Relaxed structures: Zn2CdO3

Biaxial strain was applied to Zn2CdO3 in the (001) plane. Positive strain is tensile. Indices refer to the conventional cell of the ordered crystal (Cmc21). The atoms and the rest of the lattice relaxed, so that the only stress is the imposed one.

Zn2CdO3 (Cmc21), relaxed in PBE:
{"group": "Cmc2_1", "cell": {"a": 10.234, "b": 5.902, "c": 5.425}, "sites": [["Cd", "4a", 0, 0.3241, 0.4947], ["O", "4a", 0, 0.3065, 0.9099], ["O", "8b", 0.1812, 0.1522, 0.3686], ["Zn", "8b", 0.1708, 0.1634, 0.9996]]}

Zn2CdO3 (Cmc21), +1% biaxial strain in the (001) plane, relaxed in PBE:
{"group": "Cmc2_1", "cell": {"a": 10.337, "b": 5.961, "c": 5.363}, "sites": [["Cd", "4a", 0, 0.3245, 0.4904], ["O", "4a", 0, 0.3064, 0.9124], ["O", "8b", 0.1812, 0.1523, 0.3716], ["Zn", "8b", 0.1707, 0.1634, 0.9975]]}

Zn2CdO3 (Cmc21), +2% biaxial strain in the (001) plane, relaxed in PBE:
{"group": "Cmc2_1", "cell": {"a": 10.439, "b": 6.02, "c": 5.298}, "sites": [["Cd", "4a", 0, 0.3248, 0.4857], ["O", "4a", 0, 0.3063, 0.9153], ["O", "8b", 0.1812, 0.1524, 0.3747], ["Zn", "8b", 0.1707, 0.1633, 0.9953]]}

Zn2CdO3 (Cmc21), +3% biaxial strain in the (001) plane, relaxed in PBE:
{"group": "Cmc2_1", "cell": {"a": 10.541, "b": 6.079, "c": 5.229}, "sites": [["Cd", "4a", 0, 0.3249, 0.4808], ["O", "4a", 0, 0.3062, 0.9184], ["O", "8b", 0.1812, 0.1524, 0.3779], ["Zn", "8b", 0.1707, 0.1632, 0.9929]]}

Zn2CdO3 (Cmc21), +3% biaxial strain in the (001) plane, other dimensions held, relaxed in PBE:
{"group": "Cmc2_1", "cell": {"a": 10.541, "b": 6.079, "c": 5.425}, "sites": [["Cd", "4a", 0, 0.3249, 0.4897], ["O", "4a", 0, 0.3062, 0.9121], ["O", "8b", 0.181, 0.1528, 0.3723], ["Zn", "8b", 0.1707, 0.1631, 0.9974]]}
